Relaxed structures: SnBiSbTe4

In a sheet of SnBiSbTe4, every Sb atom was replaced by Ga or In. Each began in the structure of SnBiSbTe4, and the atoms and the in-plane lattice relaxed within its symmetry.

A sheet of SnBiSbTe4, relaxed in PBE (VASP):
7
Lattice="4.4116 0 0 -2.2058 3.8205 0 0 0 24.1829" pbc="T T F"
Te 0 0 6.481
Sb 0 2.547 8.12
Te 2.206 1.274 10.094
Sn 0 0 11.991
Te 0 2.547 13.898
Bi 2.206 1.274 15.986
Te 0 0 17.708

A sheet of SnBiGaTe4, unstable to distortion according to a learned potential, relaxed in PBE (VASP):
7
Lattice="4.3236 0 0 -2.1618 3.7444 0 0 0 24.0703" pbc="T T F"
Te 0 0 6.774
Ga 0 2.496 8.066
Te 2.162 1.248 9.968
Sn 0 0 11.825
Te 0 2.496 13.753
Bi 2.162 1.248 15.876
Te 0 0 17.642

A sheet of SnBiInTe4, unstable to distortion according to a learned potential, relaxed in PBE (VASP):
7
Lattice="4.413 0 0 -2.2065 3.8218 0 0 0 24.2846" pbc="T T F"
Te 0 0 6.722
In 0 2.548 8.16
Te 2.207 1.274 10.149
Sn 0 0 12.017
Te 0 2.548 13.902
Bi 2.207 1.274 15.989
Te 0 0 17.708

A sheet of SnBiGaTe4, held on the lattice of SnBiSbTe4, relaxed in PBE (VASP):
7
Lattice="4.4118 0 0 -2.2059 3.8207 0 0 0 24.1829" pbc="T T F"
Te 0 0 6.94
Ga 0 2.547 8.191
Te 2.206 1.274 10.082
Sn 0 0 11.878
Te 0 2.547 13.769
Bi 2.206 1.274 15.848
Te 0 0 17.569
